Computed properties of ScRhCoIn (F-43m)

The starting structure is a calculated one from the Open Quantum Materials Database.

The geometry is from r2SCAN (our DFT code, 500 eV cutoff) under symmetry constraints. Single-point runs followed with the hybrid HSE06 (our DFT code). Values from PBEsol (our DFT code) and the machine-learned potential SevenNet-0 follow a separate relaxation.

Computing times, on virtual CPUs of a shared AMD EPYC server
Method | k-points | One run
r2SCAN (our DFT code) | 10×10×10 | 26 s on 1 CPU
r2SCAN (VASP) | 10×10×10 | not given
PBEsol (our DFT code) | 10×10×10 | 24 s on 1 CPU
r2SCAN-L (VASP) | 10×10×10 | not given
r2SCAN+rVV10 (our DFT code) | 10×10×10 | 22 s on 1 CPU
MVS (VASP) | 10×10×10 | not given
HSE06 (our DFT code) | 10×10×10 | 2 min on 6 CPUs
SevenNet-0 | n/a | under 1 s on 1 CPU
PBEsol+DMFT (w2dynamics) | 10×10×10 | not given
One run is the wall time to compute the 4-atom cell from scratch, at fixed geometry with those k-points, plus any analysis of its bands, orbitals and charges, which differs between methods. DMFT's k-points and times are for primitive cells, which can have fewer atoms, and one run covers its bands and all the iterations of its loop.

The properties listed below are for a state with no moment on Co. The Fermi velocity is from interpolated bands, which at times puts it 10 to 20% too low. HSE06 tends to make a metal's bands too wide and its moments too large, so a GGA is often nearer to measurement. The density of states is a broadened average over interpolated bands, and can be 20% or more from the value at the Fermi level itself.

data_ScRhCoIn
_symmetry_space_group_name_H-M 'F-43m'
_symmetry_Int_Tables_number 216
_cell_length_a 6.288
_cell_length_b 6.288
_cell_length_c 6.288
_cell_angle_alpha 90
_cell_angle_beta 90
_cell_angle_gamma 90
loop_
_atom_site_label
_atom_site_fract_x
_atom_site_fract_y
_atom_site_fract_z
Sc1 0 0 0
Co1 0.25 0.25 0.25
Rh1 0.25 0.25 0.75
In1 0 0 0.5

Formation energy (eV/atom): r2SCAN gives −0.531, PBEsol gives −0.534, SevenNet-0 gives −0.554
Volume per atom (Å³): r2SCAN gives 15.54, PBEsol gives 15.25, SevenNet-0 gives 16.05
Bulk modulus (GPa): PBEsol gives 159, SevenNet-0 gives 129
Density of states at E_F (states/eV per atom): r2SCAN gives 0.26, HSE06 gives 0.14, PBEsol gives 0.31
Shear modulus (GPa): PBEsol gives 75, SevenNet-0 gives 24
Debye temperature from elasticity (K): PBEsol gives 393, SevenNet-0 gives 228
Highest phonon at Γ (cm⁻¹): PBEsol gives 245, SevenNet-0 gives 168
Mean Fermi velocity (10⁵ m/s): r2SCAN gives 3.7, PBEsol gives 3.6

It has no band gap in r2SCAN, and the states at the Fermi level are mainly Co d and Rh d. It has none in HSE06 either. Dynamical mean-field theory (PBEsol+DMFT in w2dynamics; U = 7.3 eV and J = 0.88 eV on Co d; U = 4.5 eV and J = 0.67 eV on Rh d) describes the paramagnet at 600 K. Such results depend on U and J. The paramagnet is a Fermi liquid. It has a mass enhancement of 1.3 and no large unscreened d moment.

At 0 K, PBEsol finds no imaginary vibration at the zone centre.